Trigonal CaZn2SeO6 from first principles

This crystal was modelled from CaZn2TeO6 (R3) by replacing Te by Se.

Method
Structure relaxed by r2SCAN in our DFT code. Also run on that structure: the hybrid HSE06 (VASP). Relaxed separately: PBEsol (our DFT code).

Computing times, on virtual CPUs of a shared AMD EPYC server
Method | k-points | One run
r2SCAN (our DFT code) | 6×6×6 | 72 s on 1 CPU
PBEsol (our DFT code) | 6×6×6 | 41 s on 1 CPU
r2SCAN+D3(BJ) (our DFT code) | 6×6×6 | 39 s on 1 CPU
HSE06 (VASP) | 3×3×3 | not given
DD-r2SCANH (VASP) | 3×3×3 | not given
RPA@r2SCAN (VASP) | n/a | not given
One run is the wall time to compute the 10-atom cell from scratch, at fixed geometry with those k-points, plus any analysis of its bands, orbitals and charges, which differs between methods. One run of DD-r2SCANH (VASP) leaves out the run for its permittivity. The RPA's time for a cell covers about twenty starts of its program, on the primitive cell and several k-meshes, which count as one run.

Properties
Property | r2SCAN | HSE06 | PBEsol
Band gap (eV) | 2.40 | 3.66 | 1.73
Formation energy (eV/atom) | −1.568 | n/a | −1.487
Volume per atom (Å³) | 11.01 | n/a | 10.98
Mean static permittivity | 16.4 | n/a | 17.6
Bulk modulus (GPa) | n/a | n/a | 146
Harmonic-mean electron mass (m_e) | 0.362 | n/a | 0.331

In r2SCAN the gap is nearly direct; the valence edge is mainly O p; the conduction edge is mainly O p, O s and Zn s. The hybrid DD-r2SCANH in the program VASP disagrees on the band gap, giving 4.78 eV.

Stability
At 0 K, r2SCAN finds no imaginary vibration at the zone centre. The RPA's numerical error is about 5 meV per atom in a crystal with a clear gap and 15 in one without, or at times three times that, so it doesn't resolve smaller differences. In RPA@r2SCAN (VASP), at the r2SCAN geometry, this crystal's formation energy from the elements is −1.646 eV/atom.

Structure
The crystal is trigonal (R3). Its primitive cell in extended XYZ format, in Å:
10
Lattice="2.6051 1.5041 4.683 -2.6051 1.5041 4.683 0 -3.0081 4.683" pbc="T T T"
O -0.811 -1.299 7.807
O -0.719 1.351 7.807
O 1.53 -0.053 7.807
O 0.783 -1.183 5.705
O -1.416 -0.087 5.705
O 0.633 1.27 5.705
Ca 0 0 0.007
Zn 0 0 11.054
Zn 0 0 3.826
Se 0 0 6.824

Ca has 6 O at 2.23 to 2.39 Å; Zn has 6 O at 1.97 to 2.35 Å; Se has 6 O at 1.81 to 1.82 Å.